Relaxed structures: ZrCu4Al8

In ZrCu4Al8, one Al atom in 16 (12-fold site) was replaced by Zn, Ga or Cd. All runs used one cell of 26 atoms, in which the atoms and the lattice relaxed.

ZrCu4Al8 (C2/m), relaxed in r2SCAN:
{"group": "C2/m", "cell": {"a": 10.006, "b": 8.613, "c": 5.05, "beta": 120.25}, "sites": [["Al", "4g", 0, 0.3457, 0], ["Al", "4h", 0, 0.2163, 0.5], ["Al", "4i", 0.1547, 0.5, 0.6548], ["Al", "4i", 0.2161, 0, 0.7161], ["Cu", "4e", 0.25, 0.25, 0], ["Cu", "4f", 0.25, 0.25, 0.5], ["Zr", "2a", 0, 0, 0]]}

ZrCu4Al8 (C2/m), relaxed in PBEsol:
{"group": "C2/m", "cell": {"a": 9.997, "b": 8.6, "c": 5.046, "beta": 120.26}, "sites": [["Al", "4g", 0, 0.3447, 0], ["Al", "4h", 0, 0.2161, 0.5], ["Al", "4i", 0.1558, 0.5, 0.6559], ["Al", "4i", 0.2158, 0, 0.7158], ["Cu", "4e", 0.25, 0.25, 0], ["Cu", "4f", 0.25, 0.25, 0.5], ["Zr", "2a", 0, 0, 0]]}

Zn substituting for Al (12-fold site) in ZrCu4Al8 (C2/m), 1 in 16, relaxed in r2SCAN:
26
Lattice="-4.3116 4.2976 -2.5293 -4.3116 -4.2976 -2.5293 -4.3035 -4.2976 7.5742" pbc="T T T"
Zr -8.609 0 -5.043
Cu -6.473 -2.132 -3.794
Cu -6.473 2.132 -3.794
Al -8.619 -1.85 -2.53
Al -6.743 0 -2.526
Cu -6.462 -2.154 -1.268
Al -6.182 -4.298 -0.004
Al -8.62 -2.961 0.005
Al -4.307 -2.447 0
Zr -8.603 0 -0.022
Al -5.633 0 -0.008
Al -2.96 0 -0.038
Cu -6.468 -6.443 1.261
Cu -10.787 -2.167 1.251
Cu -6.468 -2.152 1.261
Cu -2.151 -2.144 1.261
Al -9.939 -4.298 2.517
Al -8.646 -1.799 2.516
Al -4.308 -1.336 2.534
Al -6.736 0 2.518
Al -7.276 -4.298 2.559
Cu -6.476 -2.13 3.78
Al -8.602 -5.631 5.034
Zn -6.196 -4.298 5.044
Al -8.602 -2.964 5.034
Al -4.335 -2.499 5.045

Zn substituting for Al (12-fold site) in ZrCu4Al8 (C2/m), 1 in 16, relaxed in PBEsol:
26
Lattice="-4.306 4.2887 -2.5265 -4.306 -4.2887 -2.5265 -4.2993 -4.2887 7.568" pbc="T T T"
Zr -8.596 0 -5.036
Cu -6.465 -2.128 -3.791
Cu -6.465 2.128 -3.791
Al -8.608 -1.844 -2.526
Al -6.735 0 -2.523
Cu -6.454 -2.15 -1.266
Al -6.173 -4.289 -0.003
Al -8.608 -2.946 0.008
Al -4.302 -2.445 0.001
Zr -8.592 0 -0.022
Al -5.634 0 -0.007
Al -2.945 0 -0.04
Cu -6.461 -6.43 1.262
Cu -10.775 -2.163 1.251
Cu -6.461 -2.148 1.262
Cu -2.148 -2.139 1.26
Al -9.932 -4.289 2.516
Al -8.639 -1.779 2.515
Al -4.302 -1.342 2.535
Al -6.725 0 2.517
Al -7.259 -4.289 2.558
Cu -6.469 -2.126 3.778
Al -8.592 -5.628 5.028
Zn -6.197 -4.289 5.039
Al -8.592 -2.949 5.028
Al -4.333 -2.51 5.041

Ga substituting for Al (12-fold site) in ZrCu4Al8 (C2/m), 1 in 16, relaxed in r2SCAN:
26
Lattice="-4.332 4.3035 -2.5249 -4.332 -4.3035 -2.5249 -4.3255 -4.3035 7.5636" pbc="T T T"
Cu -6.509 -2.139 -3.789
Cu -6.509 2.139 -3.789
Al -8.662 -1.861 -2.529
Al -4.341 -1.331 -2.53
Al -6.79 0 -2.521
Al -4.341 1.331 -2.53
Cu -6.5 -2.159 -1.266
Al -6.2 -4.303 -0.004
Al -8.66 -2.974 -0.001
Al -4.33 -2.442 -0.004
Zr -8.645 0 -0.007
Al -5.668 0 -0.008
Al -2.995 0 -0.003
Cu -6.491 -6.449 1.261
Cu -10.829 -2.165 1.253
Cu -6.491 -2.158 1.261
Cu -2.168 -2.144 1.259
Zr -12.979 -4.303 2.516
Al -9.994 -4.303 2.519
Al -7.319 -4.303 2.52
Al -8.662 -1.854 2.518
Al -4.328 -1.33 2.524
Al -6.78 0 2.512
Cu -6.497 -2.138 3.778
Ga -6.188 -4.303 5.041
Al -4.33 -2.449 5.043

Ga substituting for Al (12-fold site) in ZrCu4Al8 (C2/m), 1 in 16, relaxed in PBEsol:
26
Lattice="-4.3269 4.2978 -2.5227 -4.3269 -4.2978 -2.5227 -4.3207 -4.2978 7.5576" pbc="T T T"
Cu -6.501 -2.136 -3.786
Cu -6.501 2.136 -3.786
Al -8.652 -1.856 -2.527
Al -6.785 0 -2.518
Cu -6.493 -2.157 -1.265
Al -6.191 -4.298 -0.004
Al -8.651 -2.961 -0.001
Al -4.325 -2.442 -0.004
Zr -8.634 0 -0.007
Al -5.671 0 -0.007
Al -2.981 0 -0.006
Cu -6.483 -6.439 1.26
Cu -10.817 -2.163 1.252
Cu -6.483 -2.156 1.26
Cu -2.166 -2.141 1.258
Zr -12.966 -4.298 2.515
Al -9.992 -4.298 2.516
Al -7.301 -4.298 2.522
Al -8.653 -1.848 2.516
Al -4.324 -1.337 2.522
Al -6.776 0 2.51
Cu -6.49 -2.135 3.775
Al -8.655 -5.635 5.029
Ga -6.175 -4.298 5.036
Al -8.655 -2.96 5.029
Al -4.326 -2.45 5.038

Cd substituting for Al (12-fold site) in ZrCu4Al8 (C2/m), 1 in 16, relaxed in r2SCAN:
26
Lattice="-4.3111 4.3519 -2.5486 -4.3111 -4.3519 -2.5486 -4.3017 -4.3519 7.63" pbc="T T T"
Zr -8.604 0 -5.05
Cu -6.486 -2.09 -3.812
Cu -6.486 2.09 -3.812
Al -8.618 -1.886 -2.545
Al -4.327 -1.363 -2.54
Al -6.759 0 -2.522
Al -4.327 1.363 -2.54
Cu -6.464 -2.181 -1.271
Al -6.158 -4.352 -0.006
Al -8.619 -3.006 -0.018
Al -4.307 -2.466 0.004
Zr -8.577 0 -0.049
Al -5.632 0 -0.009
Al -2.968 0 0.03
Cu -10.791 -2.264 1.248
Cu -6.462 -2.18 1.262
Cu -2.153 -2.171 1.278
Al -9.947 -4.352 2.533
Al -7.258 -4.352 2.511
Al -8.617 -1.937 2.529
Al -4.308 -1.346 2.531
Al -6.785 0 2.51
Cu -2.15 -2.172 3.81
Cu -6.48 -2.088 3.797
Cd -6.13 -4.352 5.084
Al -4.306 -2.414 5.077

Cd substituting for Al (12-fold site) in ZrCu4Al8 (C2/m), 1 in 16, relaxed in PBEsol:
26
Lattice="-4.304 4.3434 -2.5452 -4.304 -4.3434 -2.5452 -4.2945 -4.3434 7.6197" pbc="T T T"
Zr -8.59 0 -5.042
Cu -6.476 -2.085 -3.808
Cu -6.476 2.085 -3.808
Al -8.604 -1.879 -2.541
Al -4.316 -1.369 -2.538
Al -6.749 0 -2.517
Al -4.316 1.369 -2.538
Cu -6.453 -2.178 -1.269
Al -6.147 -4.343 -0.007
Al -8.606 -2.991 -0.017
Al -4.3 -2.465 0.004
Zr -8.562 0 -0.049
Al -5.629 0 -0.008
Al -2.952 0 0.022
Cu -10.776 -2.261 1.247
Cu -6.452 -2.176 1.26
Cu -2.149 -2.166 1.276
Al -9.937 -4.343 2.528
Al -7.234 -4.343 2.515
Al -8.606 -1.927 2.525
Al -4.302 -1.352 2.528
Al -6.779 0 2.504
Cu -2.148 -2.167 3.805
Cu -6.472 -2.083 3.792
Cd -6.117 -4.343 5.077
Al -4.302 -2.416 5.07
